Trigonal Cr2AlSbSe6 from first principles

This crystal was derived from Cr2AlNbTe6 (R3; itself made from CrSiTe3 by substitution) by replacing Te by Se, then replacing Nb by Sb.

How was it computed?
We optimised the atoms and lattice with plane-wave PBEsol in VASP, keeping the symmetry. We then ran rSCAN (VASP) on the result. For comparison we relaxed it with the machine-learned potential MACE-MPA-0.

Computing times, on virtual CPUs of a shared server
Method | k-points | One run
PBEsol (VASP) | 6×6×6 | 2.9 min on 6 CPUs
rSCAN (VASP) | 6×6×6 | 9.5 min on 4 CPUs
MACE-MPA-0 | n/a | under 1 s on 1 CPU
One run is the wall time to compute the 10-atom cell from scratch, at fixed geometry with those k-points, plus any analysis of its bands, orbitals and charges, which differs between methods.

Bulk Cr2AlSbSe6 was computed with parallel spins. At its relaxed geometry under PBEsol, one antiparallel start ends about 20 meV per magnetic atom higher, and no other order was tried.

Where are the atoms?
data_Cr2AlSbSe6
_symmetry_space_group_name_H-M 'R3'
_symmetry_Int_Tables_number 146
_cell_length_a 6.347
_cell_length_b 6.347
_cell_length_c 19.688
_cell_angle_alpha 90
_cell_angle_beta 90
_cell_angle_gamma 120
loop_
_atom_site_label
_atom_site_fract_x
_atom_site_fract_y
_atom_site_fract_z
Al1 0 0 0.9797
Cr1 0 0 0.3207
Cr2 0 0 0.6495
Sb1 0 0 0.1501
Se1 0.0084 0.3326 0.2466
Se2 0.3391 0.3327 0.0534

What is known of its stability?
At 0 K, MACE-MPA-0 finds no imaginary vibration in a supercell of 80 atoms.

What does the calculation predict?
Property | PBEsol | MACE-MPA-0 | rSCAN
Band gap (eV) | 0.55 | n/a | 0.78
Formation energy (eV/atom) | −0.476 | −0.509 | n/a
Spin moment per atom (μB) | 0.60 | n/a | 0.60
Volume per atom (Å³) | 22.90 | 24.23 | n/a
Bulk modulus (GPa) | n/a | 43 | n/a

In PBEsol the valence edge is mainly Se p and Cr d.